Computed properties of Hf6C5O (C2/m)

The starting structure is a calculated one from the Alexandria database (agm006120176).

Our DFT code relaxed the cell in r2SCAN, with our DFT code's soft PAW datasets, plane waves to 500 eV, Gaussian smearing of 0.1 eV. A copy was also relaxed with PBEsol (our DFT code) and the machine-learned potential SevenNet-0.

Computing times, on virtual CPUs of a shared AMD EPYC server
Method | k-points | One run
r2SCAN (our DFT code) | 7×7×6 | 2.3 min on 1 CPU
r2SCAN (VASP) | 7×7×6 | not given
PBEsol (our DFT code) | 7×7×6 | 76 s on 1 CPU
OFR2 (VASP) | 7×7×6 | not given
r2SCAN+D3(BJ)-ATM (our DFT code) | 7×7×6 | 1.7 min on 1 CPU
HSE06 (our DFT code) | 7×7×6 | 85 s on 8 CPUs
HSEsol (our DFT code) | 7×7×6 | 77 s on 8 CPUs
SevenNet-0 | n/a | under 1 s on 1 CPU
One run is the wall time to compute the 12-atom cell from scratch, at fixed geometry with those k-points, plus any analysis of its bands, orbitals and charges, which differs between methods.

The formation energy's elemental references include diamond-cubic C. The density of states is a broadened average over interpolated bands, and can be 20% or more from the value at the Fermi level itself.

The crystal is monoclinic (C2/m). Its primitive cell in fractional coordinates:
a, b, c = 5.668, 5.668, 5.667 Å; α, β, γ = 99.63°, 99.63°, 119.97°
C 0 0 0
C 0.6667 0.3333 0
C 0.3333 0.6667 0
C 0.8328 0.1672 0.5
C 0.1672 0.8328 0.5
O 0.5 0.5 0.5
Hf 0.2434 0.2434 0.7579
Hf 0.7566 0.7566 0.2421
Hf 0.0736 0.4156 0.2469
Hf 0.9264 0.5844 0.7531
Hf 0.5844 0.9264 0.7531
Hf 0.4156 0.0736 0.2469

Formation energy (eV/atom): r2SCAN gives −1.471, PBEsol gives −1.340, SevenNet-0 gives −1.322
Volume per atom (Å³): r2SCAN gives 12.38, PBEsol gives 12.14, SevenNet-0 gives 12.44
Bulk modulus (GPa): PBEsol gives 245, SevenNet-0 gives 239
Density of states within 0.4 eV of E_F (states/eV per atom): r2SCAN gives 0.18, PBEsol gives 0.20
Shear modulus (GPa): PBEsol gives 192, SevenNet-0 gives 133
Debye temperature from elasticity (K): PBEsol gives 547, SevenNet-0 gives 461

It has no band gap in r2SCAN, and the states at the Fermi level are mainly Hf d. It has none in HSE06 or HSEsol either.

At 0 K, PBEsol finds no imaginary vibration at the zone centre.